Relaxed structures: NbMoSi2C4

In NbMoSi2C4, one Si atom in 8 (site 1 of 2) was replaced by P or Sb. All runs used one cell of 32 atoms, in which the atoms and the lattice relaxed.

NbMoSi2C4 (P3m1), relaxed in BEEF-vdW (VASP):
{"group": "P3m1", "cell": {"a": 3.164, "c": 11.156}, "sites": [["C", "1a", 0, 0, 0.013], ["C", "1a", 0, 0, 0.5113], ["C", "1b", "1/3", "2/3", 0.7359], ["C", "1c", "2/3", "1/3", 0.2337], ["Mo", "1a", 0, 0, 0.8195], ["Nb", "1a", 0, 0, 0.3157], ["Si", "1b", "1/3", "2/3", 0.5604], ["Si", "1c", "2/3", "1/3", 0.0585]]}

NbMoSi2C4 (P3m1), relaxed in HSE03 (our DFT code):
{"group": "P3m1", "cell": {"a": 3.151, "c": 11.047}, "sites": [["C", "1a", 0, 0, 0.4892], ["C", "1a", 0, 0, 0.9876], ["C", "1b", "1/3", "2/3", 0.2623], ["C", "1c", "2/3", "1/3", 0.7651], ["Mo", "1a", 0, 0, 0.181], ["Nb", "1a", 0, 0, 0.6854], ["Si", "1b", "1/3", "2/3", 0.4397], ["Si", "1c", "2/3", "1/3", 0.9417]]}

P substituting for Si (site 1 of 2) in NbMoSi2C4 (P3m1), 1 in 8, relaxed in r2SCAN (our DFT code):
{"group": "P3m1", "cell": {"a": 6.276, "c": 11.16}, "sites": [["C", "1a", 0, 0, 0.7834], ["C", "1b", "1/3", "2/3", 0.2661], ["C", "1c", "2/3", "1/3", 0.488], ["C", "1c", "2/3", "1/3", 0.9844], ["C", "3d", 0.0044, 0.5022, 0.7628], ["C", "3d", 0.163, 0.326, 0.9873], ["C", "3d", 0.1671, 0.3342, 0.4895], ["C", "3d", 0.3303, 0.1651, 0.2647], ["Mo", "1c", "2/3", "1/3", 0.1803], ["Mo", "3d", 0.1684, 0.3368, 0.1813], ["Nb", "1c", "2/3", "1/3", 0.681], ["Nb", "3d", 0.1592, 0.3184, 0.6851], ["P", "1a", 0, 0, 0.9417], ["Si", "1b", "1/3", "2/3", 0.4394], ["Si", "3d", 0.331, 0.1655, 0.44], ["Si", "3d", 0.5015, 0.003, 0.9372]]}

P substituting for Si (site 1 of 2) in NbMoSi2C4 (P3m1), 1 in 8, relaxed in PBEsol (our DFT code):
{"group": "P3m1", "cell": {"a": 6.234, "c": 11.157}, "sites": [["C", "1a", 0, 0, 0.7814], ["C", "1b", "1/3", "2/3", 0.2669], ["C", "1c", "2/3", "1/3", 0.4887], ["C", "1c", "2/3", "1/3", 0.9864], ["C", "3d", 0.0027, 0.5014, 0.764], ["C", "3d", 0.1625, 0.3249, 0.9873], ["C", "3d", 0.1669, 0.3339, 0.4909], ["C", "3d", 0.3294, 0.1647, 0.2647], ["Mo", "1c", "2/3", "1/3", 0.1791], ["Mo", "3d", 0.1686, 0.3373, 0.1796], ["Nb", "1c", "2/3", "1/3", 0.6804], ["Nb", "3d", 0.1607, 0.3215, 0.6839], ["P", "1a", 0, 0, 0.9409], ["Si", "1b", "1/3", "2/3", 0.4399], ["Si", "3d", 0.3311, 0.1656, 0.4394], ["Si", "3d", 0.5014, 0.0028, 0.9383]]}

P substituting for Si (site 1 of 2) in NbMoSi2C4 (P3m1), 1 in 8, relaxed in BEEF-vdW (VASP):
{"group": "P3m1", "cell": {"a": 6.282, "c": 11.237}, "sites": [["C", "1a", 0, 0, 0.7826], ["C", "1b", "1/3", "2/3", 0.2672], ["C", "1c", "2/3", "1/3", 0.4883], ["C", "1c", "2/3", "1/3", 0.9844], ["C", "3d", 0.0037, 0.5018, 0.7635], ["C", "3d", 0.1629, 0.3258, 0.9866], ["C", "3d", 0.1671, 0.3342, 0.4898], ["C", "3d", 0.3302, 0.1651, 0.2658], ["Mo", "1c", "2/3", "1/3", 0.1797], ["Mo", "3d", 0.1683, 0.3366, 0.1806], ["Nb", "1c", "2/3", "1/3", 0.6807], ["Nb", "3d", 0.1598, 0.3197, 0.6842], ["P", "1a", 0, 0, 0.9409], ["Si", "1b", "1/3", "2/3", 0.4399], ["Si", "3d", 0.3312, 0.1656, 0.4401], ["Si", "3d", 0.5016, 0.0032, 0.9375]]}

P substituting for Si (site 1 of 2) in NbMoSi2C4 (P3m1), 1 in 8, relaxed in r2SCAN+SOC (our DFT code):
{"group": "P3m1", "cell": {"a": 6.277, "c": 11.159}, "sites": [["C", "1a", 0, 0, 0.7832], ["C", "1b", "1/3", "2/3", 0.2658], ["C", "1c", "2/3", "1/3", 0.4883], ["C", "1c", "2/3", "1/3", 0.9844], ["C", "3d", 0.0047, 0.5023, 0.7629], ["C", "3d", 0.163, 0.3259, 0.9873], ["C", "3d", 0.1672, 0.3344, 0.4893], ["C", "3d", 0.331, 0.1655, 0.2648], ["Mo", "1c", "2/3", "1/3", 0.1804], ["Mo", "3d", 0.1681, 0.3361, 0.1814], ["Nb", "1c", "2/3", "1/3", 0.6815], ["Nb", "3d", 0.1592, 0.3185, 0.6849], ["P", "1a", 0, 0, 0.9416], ["Si", "1b", "1/3", "2/3", 0.439], ["Si", "3d", 0.3313, 0.1656, 0.44], ["Si", "3d", 0.5015, 0.003, 0.9373]]}

P substituting for Si (site 1 of 2) in NbMoSi2C4 (P3m1), 1 in 8, relaxed in HSE03 (our DFT code):
{"group": "P3m1", "cell": {"a": 6.256, "c": 11.131}, "sites": [["C", "1a", 0, 0, 0.7839], ["C", "1b", "1/3", "2/3", 0.2652], ["C", "1c", "2/3", "1/3", 0.4883], ["C", "1c", "2/3", "1/3", 0.9847], ["C", "3d", 0.0046, 0.5023, 0.7615], ["C", "3d", 0.1628, 0.3256, 0.9875], ["C", "3d", 0.1673, 0.3345, 0.4902], ["C", "3d", 0.3283, 0.1642, 0.264], ["Mo", "1c", "2/3", "1/3", 0.1807], ["Mo", "3d", 0.1686, 0.3371, 0.1811], ["Nb", "1c", "2/3", "1/3", 0.6808], ["Nb", "3d", 0.1585, 0.317, 0.6856], ["P", "1a", 0, 0, 0.942], ["Si", "1b", "1/3", "2/3", 0.4393], ["Si", "3d", 0.3303, 0.1652, 0.4405], ["Si", "3d", 0.5015, 0.003, 0.9374]]}

P substituting for Si (site 1 of 2) in NbMoSi2C4 (P3m1), 1 in 8, relaxed in HSE06 (our DFT code):
{"group": "P3m1", "cell": {"a": 6.252, "c": 11.126}, "sites": [["C", "1a", 0, 0, 0.7848], ["C", "1b", "1/3", "2/3", 0.2655], ["C", "1c", "2/3", "1/3", 0.488], ["C", "1c", "2/3", "1/3", 0.9846], ["C", "3d", 0.0048, 0.5024, 0.7611], ["C", "3d", 0.1629, 0.3257, 0.9874], ["C", "3d", 0.1673, 0.3345, 0.4903], ["C", "3d", 0.3268, 0.1634, 0.2638], ["Mo", "1c", "2/3", "1/3", 0.1808], ["Mo", "3d", 0.1691, 0.3383, 0.1812], ["Nb", "1c", "2/3", "1/3", 0.6805], ["Nb", "3d", 0.1578, 0.3157, 0.6858], ["P", "1a", 0, 0, 0.9423], ["Si", "1b", "1/3", "2/3", 0.4397], ["Si", "3d", 0.3299, 0.1649, 0.4405], ["Si", "3d", 0.5015, 0.003, 0.9372]]}

Sb substituting for Si (site 1 of 2) in NbMoSi2C4 (P3m1), 1 in 8, relaxed in r2SCAN (our DFT code):
{"group": "P3m1", "cell": {"a": 6.366, "c": 11.202}, "sites": [["C", "1a", 0, 0, 0.7455], ["C", "1b", "1/3", "2/3", 0.2605], ["C", "1c", "2/3", "1/3", 0.4942], ["C", "1c", "2/3", "1/3", 0.9865], ["C", "3d", 0.0035, 0.5018, 0.7672], ["C", "3d", 0.1672, 0.3343, 0.4842], ["C", "3d", 0.1815, 0.363, 0.9967], ["C", "3d", 0.3508, 0.1754, 0.2667], ["Mo", "1c", "2/3", "1/3", 0.1801], ["Mo", "3d", 0.1587, 0.3174, 0.1856], ["Nb", "1c", "2/3", "1/3", 0.6916], ["Nb", "3d", 0.1708, 0.3416, 0.6777], ["Sb", "1a", 0, 0, 0.947], ["Si", "1b", "1/3", "2/3", 0.4337], ["Si", "3d", 0.3376, 0.1688, 0.4403], ["Si", "3d", 0.5002, 0.0004, 0.9381]]}

Sb substituting for Si (site 1 of 2) in NbMoSi2C4 (P3m1), 1 in 8, relaxed in PBEsol (our DFT code):
{"group": "P3m1", "cell": {"a": 6.321, "c": 11.212}, "sites": [["C", "1a", 0, 0, 0.7429], ["C", "1b", "1/3", "2/3", 0.2603], ["C", "1c", "2/3", "1/3", 0.4954], ["C", "1c", "2/3", "1/3", 0.9877], ["C", "3d", 0.0042, 0.5021, 0.7684], ["C", "3d", 0.1671, 0.3343, 0.4843], ["C", "3d", 0.1805, 0.3611, 0.9991], ["C", "3d", 0.3512, 0.1756, 0.2669], ["Mo", "1c", "2/3", "1/3", 0.1787], ["Mo", "3d", 0.1592, 0.3184, 0.185], ["Nb", "1c", "2/3", "1/3", 0.691], ["Nb", "3d", 0.172, 0.344, 0.6761], ["Sb", "1a", 0, 0, 0.9402], ["Si", "1b", "1/3", "2/3", 0.4338], ["Si", "3d", 0.338, 0.169, 0.4403], ["Si", "3d", 0.5003, 0.0007, 0.9393]]}

Sb substituting for Si (site 1 of 2) in NbMoSi2C4 (P3m1), 1 in 8, relaxed in BEEF-vdW (VASP):
{"group": "P3m1", "cell": {"a": 6.374, "c": 11.291}, "sites": [["C", "1a", 0, 0, 0.7416], ["C", "1b", "1/3", "2/3", 0.2616], ["C", "1c", "2/3", "1/3", 0.4942], ["C", "1c", "2/3", "1/3", 0.9871], ["C", "3d", 0.0031, 0.5015, 0.7685], ["C", "3d", 0.1671, 0.3343, 0.4841], ["C", "3d", 0.1817, 0.3635, 0.9976], ["C", "3d", 0.3505, 0.1752, 0.2676], ["Mo", "1c", "2/3", "1/3", 0.18], ["Mo", "3d", 0.1592, 0.3184, 0.1851], ["Nb", "1c", "2/3", "1/3", 0.6911], ["Nb", "3d", 0.1721, 0.3442, 0.6766], ["Sb", "1a", 0, 0, 0.9424], ["Si", "1b", "1/3", "2/3", 0.4343], ["Si", "3d", 0.3376, 0.1688, 0.4403], ["Si", "3d", 0.5004, 0.0009, 0.9388]]}

Sb substituting for Si (site 1 of 2) in NbMoSi2C4 (P3m1), 1 in 8, relaxed in r2SCAN+SOC (our DFT code):
{"group": "P3m1", "cell": {"a": 6.367, "c": 11.201}, "sites": [["C", "1a", 0, 0, 0.7454], ["C", "1b", "1/3", "2/3", 0.2602], ["C", "1c", "2/3", "1/3", 0.4941], ["C", "1c", "2/3", "1/3", 0.9866], ["C", "3d", 0.0035, 0.5017, 0.7673], ["C", "3d", 0.1672, 0.3344, 0.4841], ["C", "3d", 0.1815, 0.363, 0.9967], ["C", "3d", 0.3507, 0.1753, 0.2667], ["Mo", "1c", "2/3", "1/3", 0.1803], ["Mo", "3d", 0.1586, 0.3172, 0.1856], ["Nb", "1c", "2/3", "1/3", 0.6916], ["Nb", "3d", 0.1708, 0.3416, 0.6777], ["Sb", "1a", 0, 0, 0.947], ["Si", "1b", "1/3", "2/3", 0.4336], ["Si", "3d", 0.3376, 0.1688, 0.4402], ["Si", "3d", 0.5002, 0.0005, 0.9381]]}

Sb substituting for Si (site 1 of 2) in NbMoSi2C4 (P3m1), 1 in 8, relaxed in HSE03 (our DFT code):
{"group": "P3m1", "cell": {"a": 6.341, "c": 11.173}, "sites": [["C", "1a", 0, 0, 0.7469], ["C", "1b", "1/3", "2/3", 0.2595], ["C", "1c", "2/3", "1/3", 0.4954], ["C", "1c", "2/3", "1/3", 0.9856], ["C", "3d", 0.004, 0.502, 0.7658], ["C", "3d", 0.1673, 0.3345, 0.4854], ["C", "3d", 0.182, 0.364, 0.9965], ["C", "3d", 0.3529, 0.1765, 0.2665], ["Mo", "1c", "2/3", "1/3", 0.1787], ["Mo", "3d", 0.1577, 0.3154, 0.185], ["Nb", "1c", "2/3", "1/3", 0.6913], ["Nb", "3d", 0.1698, 0.3396, 0.6781], ["Sb", "1a", 0, 0, 0.9503], ["Si", "1b", "1/3", "2/3", 0.4333], ["Si", "3d", 0.3377, 0.1688, 0.4408], ["Si", "3d", 0.5003, 0.0005, 0.9376]]}
